Relaxed structures: TiSb2

In TiSb2, every Ti atom was replaced by Mg, V or Ta. Each began in the structure of TiSb2, and the atoms and the lattice relaxed within its symmetry.

TiSb2 (I4/mcm), relaxed in LDA (VASP):
{"group": "I4/mcm", "cell": {"a": 6.594, "c": 5.678}, "sites": [["Sb", "8h", 0.1534, 0.3466, 0], ["Ti", "4a", 0, 0, 0.25]]}

MgSb2 (I4/mcm), relaxed in LDA (VASP):
{"group": "I4/mcm", "cell": {"a": 6.903, "c": 6.082}, "sites": [["Mg", "4a", 0, 0, 0.25], ["Sb", "8h", 0.1451, 0.3549, 0]]}

MgSb2 (I4/mcm), relaxed in r2SCAN (our DFT code):
{"group": "I4/mcm", "cell": {"a": 7.001, "c": 6.236}, "sites": [["Mg", "4a", 0, 0, 0.25], ["Sb", "8h", 0.1427, 0.3573, 0]]}

VSb2 (I4/mcm), relaxed in LDA (VASP):
{"group": "I4/mcm", "cell": {"a": 6.477, "c": 5.484}, "sites": [["Sb", "8h", 0.1576, 0.3424, 0], ["V", "4a", 0, 0, 0.25]]}

TaSb2 (I4/mcm), relaxed in PBEsol (our DFT code):
{"group": "I4/mcm", "cell": {"a": 6.691, "c": 5.773}, "sites": [["Sb", "8h", 0.1523, 0.3477, 0], ["Ta", "4a", 0, 0, 0.25]]}

TaSb2 (I4/mcm), relaxed in LDA (VASP):
{"group": "I4/mcm", "cell": {"a": 6.659, "c": 5.751}, "sites": [["Sb", "8h", 0.1525, 0.3475, 0], ["Ta", "4a", 0, 0, 0.25]]}

TaSb2 (I4/mcm), relaxed in r2SCAN (our DFT code):
{"group": "I4/mcm", "cell": {"a": 6.731, "c": 5.847}, "sites": [["Sb", "8h", 0.1515, 0.3485, 0], ["Ta", "4a", 0, 0, 0.25]]}

VSb2 (I4/mcm), held on the lattice of TiSb2, spin-polarized, relaxed in PBEsol (our DFT code):
{"group": "I4/mcm", "cell": {"a": 6.635, "c": 5.714}, "sites": [["Sb", "8h", 0.1572, 0.3428, 0], ["V", "4a", 0, 0, 0.25]]}

VSb2 (I4/mcm), held on the lattice of TiSb2, spin-polarized, relaxed in LDA (VASP):
{"group": "I4/mcm", "cell": {"a": 6.594, "c": 5.677}, "sites": [["Sb", "8h", 0.1577, 0.3423, 0], ["V", "4a", 0, 0, 0.25]]}

VSb2 (I4/mcm), held on the lattice of TiSb2, spin-polarized, relaxed in r2SCAN (our DFT code) (doubtful):
{"group": "I4/mcm", "cell": {"a": 6.695, "c": 5.805}, "sites": [["Sb", "8h", 0.1553, 0.3447, 0], ["V", "4a", 0, 0, 0.25]]}
